Crystal record: Mg2CdCuO4 (P4mm)

This crystal was derived from Mg2CdSnO4 (P4mm; itself made from SnO by substitution) by replacing Sn by Cu.

How was it computed?
We optimised the atoms and lattice with plane-wave rev-vdW-DF2 in VASP, keeping the symmetry.

Computing times, on virtual CPUs of a shared server
Method | k-points | One run
rev-vdW-DF2 (VASP) | 10×10×5 | 2.1 min on 1 CPU
r2SCAN (VASP) | 10×10×5 | 6.1 min on 2 CPUs
One run is the wall time to compute the 8-atom cell from scratch, at fixed geometry with those k-points, plus any analysis of its bands, orbitals and charges, which differs between methods.

A machine-learned potential finds that this structure, once disturbed, distorts and gains at least 136 meV per atom. The density of states is a broadened average over interpolated bands, and can be 20% or more from the value at the Fermi level itself. The orbitals' densities at the program's own Fermi level add up to more than the rev-vdW-DF2 density of states. Two such values in three are over 10% too low, and some by half.

Where are the atoms?
{"space_group": "P4mm (No. 99)", "abc_angstrom": [3.855, 3.855, 6.014], "angles": [90, 90, 90], "sites": [["O", "2c", 0, 0.5, 0.918], ["O", "2c", 0, 0.5, 0.4538], ["Mg", "1a", 0, 0, 0.7003], ["Mg", "1b", 0.5, 0.5, 0.93], ["Cd", "1a", 0, 0, 0.1843], ["Cu", "1b", 0.5, 0.5, 0.4419]]}

What does the calculation predict?
Property | rev-vdW-DF2
Formation energy (eV/atom) | −1.611
Volume per atom (Å³) | 11.17
Density of states at E_F (states/eV per atom) | 0.11

It has no band gap in rev-vdW-DF2, and the states at the Fermi level are mainly O p and Cu d.